Computed properties of Yb2FeH6 (Fm-3m)

Yb2FeH6 was built from Eu2FeH6 (Fm-3m) by replacing Eu by Mg, then replacing Mg by Yb.

VASP relaxed the cell in HSE06, with PBE PAW potentials (H, Fe, Yb_2), a 520 eV cutoff, Gaussian smearing of 0.02 eV, 25% exact exchange screened at 0.2 1/Å, and energies, forces and stresses corrected to twice the k-points along each axis by r2SCAN's change. A copy was also relaxed with r2SCAN (VASP) and the machine-learned potential PET-OMat-S.

Computing times, on virtual CPUs of a shared Intel Xeon server
Method | k-points | One run
HSE06 (VASP) | 4×4×4 | 6.2 min on 2 CPUs
r2SCAN (VASP) | 7×7×7 | 60 s on 1 CPU
HSE06+BSE (VASP) | 7×7×7 | 9 min on 16 CPUs
PET-OMat-S | n/a | under 1 s on 1 CPU
One run is the wall time to compute the 9-atom cell from scratch, at fixed geometry with those k-points, plus any analysis of its bands, orbitals and charges, which differs between methods. Semilocal runs correct the energies, forces and stresses of HSE06 (VASP) for a coarse k-mesh, and a single run's time leaves them out. The time of a method with +BSE in its name includes its semilocal bands and screening, but not the run whose gap it borrows.

The properties listed below are for a state with no moment on Fe. Optical values are for the mean permittivity over polarisations, from direct transitions, broadened by 0.1 eV or more, and lack excitons, local fields and phonons. They have a k-mesh of their own (16×16×16), which can leave them a few per cent off. For HSE06 they come from its own bands, often on a coarser mesh. The onset of absorption is not the band gap. In tests on known crystals, it was typically 23% too low in PBEsol and 8% too low in r2SCAN, but 9% too high with the hybrid HSE06. HSE06: The 4f electrons are frozen in the core as in Yb2+, so there are no 4f levels or moments. r2SCAN: The 4f electrons are frozen in the core as in Yb2+, so there are no 4f levels or moments. HSE06 (VASP): With the Yb_2 pseudopotential, volumes can be far from those in all-electron runs with the same functional: YbO's is 5% smaller and YbF2's over 10% smaller, while YbS's is 4% larger. r2SCAN (VASP): With the Yb_2 pseudopotential, volumes can be far from those in all-electron runs with the same functional: YbO's is 5% smaller and YbF2's over 10% smaller, while YbS's is 4% larger. The HSE06 k-mesh is coarse, which can put its gap about 0.05 eV off.

The crystal is cubic (Fm-3m). Its primitive cell in POSCAR format:
Yb2FeH6
1.0
0 3.4284 3.4284
3.4284 0 3.4284
3.4284 3.4284 0
H Fe Yb
6 1 2
Direct
0.7661 0.2339 0.2339
0.2339 0.7661 0.7661
0.2339 0.7661 0.2339
0.7661 0.2339 0.7661
0.2339 0.2339 0.7661
0.7661 0.7661 0.2339
0 0 0
0.25 0.25 0.25
0.75 0.75 0.75

Band gap (eV): HSE06 gives 4.04, r2SCAN gives 2.06
Formation energy (eV/atom): r2SCAN gives −0.719, PET-OMat-S gives −0.507
Volume per atom (Å³): HSE06 gives 8.95, r2SCAN gives 8.86, PET-OMat-S gives 8.62
Onset of strong absorption (10 per μm), in eV: HSE06 gives 5.49, r2SCAN gives 4.44

In HSE06 the gap is nearly direct; the valence edge is mainly Fe d; the conduction edge is mainly Fe d. All-electron PBEsol in the program FLEUR disagrees on the band gap, giving 0.00 eV. Excitons were added by the Bethe-Salpeter equation (HSE06+BSE, in VASP), on r2SCAN bands moved rigidly to the gap of HSE06. In tests, such excitons' binding energies lay 10 to 90% above those of published calculations. The ions are held still. In a polar crystal their screening weakens the real binding, at times severalfold if it is well under 1 eV. In HSE06+BSE, the lowest direct exciton's binding energy is 1.57 eV. The binding energy counts from the smallest direct gap, and that exciton is dark or weak.

At 0 K, PBEsol in the program VASP finds no imaginary vibration at the zone centre.